Rh3Al5 (P4mm)

This crystal was derived from Ag3Al5 (P4mm) by replacing Ag by Rh.

Method
The geometry is from r2SCAN (our DFT code, 500 eV cutoff) under symmetry constraints. Single-point runs followed with the hybrid HSE06 (our DFT code). Values from PBEsol (our DFT code) follow a separate relaxation.

Computing times, on virtual CPUs of a shared AMD EPYC server
Method | k-points | One run
r2SCAN (our DFT code) | 13×13×2 | 47 s on 1 CPU
PBEsol (our DFT code) | 13×13×2 | 30 s on 1 CPU
r2SCAN+SOC (our DFT code) | 13×13×2 | 86 s on 1 CPU
MS-B86bl (VASP) | 13×13×2 | not given
HSE06 (our DFT code) | 11×11×2 | 43 s on 4 CPUs
HISS (our DFT code) | 11×11×2 | 48 s on 4 CPUs
One run is the wall time to compute the 8-atom cell from scratch, at fixed geometry with those k-points, plus any analysis of its bands, orbitals and charges, which differs between methods.

The resistivity is only the part that phonons cause in a perfect, ordered crystal, by the Boltzmann equation with harmonic phonons and no thermal expansion. In tests, half of 74 compounds measured 1.1 to 2 times r2SCAN's value, or 1.2 to 2.1 times PBEsol's, in part from their defects. A quarter measured more, carbides often several times as much, and a few about a third less than was computed. The mean over directions is the inverse of the mean conductivity, and is near a polycrystal's value. HSE06 tends to make a metal's bands too wide and its moments too large, so a GGA is often nearer to measurement. The density of states is a broadened average over interpolated bands, and can be 20% or more from the value at the Fermi level itself.

Properties
Property | Method and value
Formation energy (eV/atom) | r2SCAN gives −0.547, PBEsol gives −0.508
Volume per atom (Å³) | r2SCAN gives 14.65, PBEsol gives 14.63
Resistivity from phonons at 300 K (mean over directions), in μΩ cm | r2SCAN gives 12.6, PBEsol gives 13.0
Bulk modulus (GPa) | PBEsol gives 128
Density of states at E_F (states/eV per atom) | r2SCAN gives 0.43, HSE06 gives 0.35, PBEsol gives 0.47

It has no band gap in r2SCAN, and the states at the Fermi level are mainly Rh d and Al p. It has none in HSE06 or HISS either.

Stability
At 0 K, r2SCAN finds no imaginary vibration in a supercell of 400 atoms.

Structure
The crystal is tetragonal (P4mm). Its primitive cell in fractional coordinates:
a, b, c = 2.852, 2.852, 14.408 Å; α, β, γ = 90°, 90°, 90°
Al 0 0 0.4708
Al 0 0 0.7655
Al 0.5 0.5 0.1304
Al 0.5 0.5 0.6169
Al 0.5 0.5 0.9104
Rh 0 0 0.0181
Rh 0 0 0.234
Rh 0.5 0.5 0.3683